Relaxed structures: Al2PAs

One point defect at a time was put into strained Al2PAs: P vacancy; As vacancy; Al-on-As antisite. The perfect cell has 28 atoms. Its lattice was held, and the atoms relaxed.

Al2PAs (R3m), under +1.2% of biaxial strain in the (0001) plane ({111} on the underlying cubic axes), relaxed in PBEsol (Quantum ESPRESSO):
{"group": "R3m", "cell": {"a": 3.989, "c": 19.177}, "sites": [["Al", "3a", 0, 0, 0.0021], ["Al", "3a", 0, 0, 0.497], ["As", "3a", 0, 0, 0.6252], ["P", "3a", 0, 0, 0.1257]]}

A neutral P vacancy in Al2PAs (R3m), under +1.2% of biaxial strain in the (0001) plane ({111} on the underlying cubic axes), 28-atom cell, spin-polarized, relaxed in PBEsol (Quantum ESPRESSO):
{"group": "R3", "cell": {"a": 10.554, "c": 19.177}, "sites": [["Al", "3a", 0, 0, 0.0324], ["Al", "3a", 0, 0, 0.4964], ["Al", "9b", 0.0478, 0.2394, 0.666], ["Al", "9b", 0.049, 0.2404, 0.1573], ["Al", "9b", 0.1394, 0.7117, 0.0007], ["Al", "9b", 0.1458, 0.7123, 0.5001], ["As", "3a", 0, 0, 0.6237], ["As", "9b", 0.0452, 0.234, 0.2872], ["As", "9b", 0.1522, 0.7121, 0.6304], ["P", "9b", 0.0459, 0.2358, 0.7904], ["P", "9b", 0.139, 0.7088, 0.1252]]}

A neutral As vacancy in Al2PAs (R3m), under +1.2% of biaxial strain in the (0001) plane ({111} on the underlying cubic axes), 28-atom cell, spin-polarized, relaxed in PBEsol (Quantum ESPRESSO):
{"group": "R3", "cell": {"a": 10.554, "c": 19.177}, "sites": [["Al", "3a", 0, 0, 0.2144], ["Al", "3a", 0, 0, 0.7166], ["Al", "9b", 0.0395, 0.2034, 0.3816], ["Al", "9b", 0.0472, 0.2395, 0.8769], ["Al", "9b", 0.1427, 0.7144, 0.2126], ["Al", "9b", 0.1475, 0.721, 0.7157], ["As", "9b", 0.0573, 0.2489, 0.0058], ["As", "9b", 0.1427, 0.7237, 0.3411], ["P", "3a", 0, 0, 0.8404], ["P", "9b", 0.0469, 0.2342, 0.5058], ["P", "9b", 0.1441, 0.7143, 0.8402]]}

A neutral Al-on-As antisite in Al2PAs (R3m), under +1.2% of biaxial strain in the (0001) plane ({111} on the underlying cubic axes), 28-atom cell, spin-polarized, relaxed in PBEsol (Quantum ESPRESSO):
{"group": "R3", "cell": {"a": 10.554, "c": 19.177}, "sites": [["Al", "3a", 0, 0, 0.205], ["Al", "3a", 0, 0, 0.3339], ["Al", "3a", 0, 0, 0.7164], ["Al", "9b", 0.049, 0.2448, 0.388], ["Al", "9b", 0.0504, 0.2388, 0.8786], ["Al", "9b", 0.1414, 0.7155, 0.7152], ["Al", "9b", 0.1426, 0.7161, 0.2105], ["As", "9b", 0.0492, 0.2384, 0.0065], ["As", "9b", 0.144, 0.7157, 0.3384], ["P", "3a", 0, 0, 0.8403], ["P", "9b", 0.0491, 0.2407, 0.5102], ["P", "9b", 0.141, 0.715, 0.8373]]}
